Orthorhombic Ge2BiGa3Se8 from first principles

This crystal was built from Ge2BiSb3Te8 (C222; itself made from GeSb2Te4 by substitution) by replacing Te by Se, then replacing Sb by Ga.

PBE: plane-wave DFT (VASP), gave the structure
PET-OMAD-S: machine-learned potential, relaxed for itself

Computing times, on virtual CPUs of a shared server
Method | k-points | One run
PBE (VASP) | 5×5×4 | 3.4 min on 4 CPUs
PET-OMAD-S | n/a | under 1 s on 1 CPU
One run is the wall time to compute the 14-atom cell from scratch, at fixed geometry with those k-points, plus any analysis of its bands, orbitals and charges, which differs between methods.

A machine-learned potential finds that this structure, once disturbed, distorts and gains at least 145 meV per atom. The density of states is a broadened average over interpolated bands, and can be 20% or more from the value at the Fermi level itself.

data_Ge2BiGa3Se8
_symmetry_space_group_name_H-M 'C222'
_symmetry_Int_Tables_number 21
_cell_length_a 7.979
_cell_length_b 10.742
_cell_length_c 7.983
_cell_angle_alpha 90
_cell_angle_beta 90
_cell_angle_gamma 90
loop_
_atom_site_label
_atom_site_fract_x
_atom_site_fract_y
_atom_site_fract_z
Ge1 0 0 0
Ge2 0 0.5 0.5
Ga1 0 0.5 0
Ga2 0.25 0.75 0.236
Se1 0.2421 0.5159 0.2408
Se2 0 0.2573 0
Se3 0 0.2618 0.5
Bi1 0 0 0.5

At 0 K, PET-OMAD-S finds it unstable, with imaginary vibration at the zone centre (down to 113i cm⁻¹).

Property | Method and value
Formation energy (eV/atom) | PBE gives −0.228, PET-OMAD-S gives −0.249
Volume per atom (Å³) | PBE gives 24.44, PET-OMAD-S gives 23.11
Density of states within 0.4 eV of E_F (states/eV per atom) | PBE gives 0.30

It has no band gap in PBE.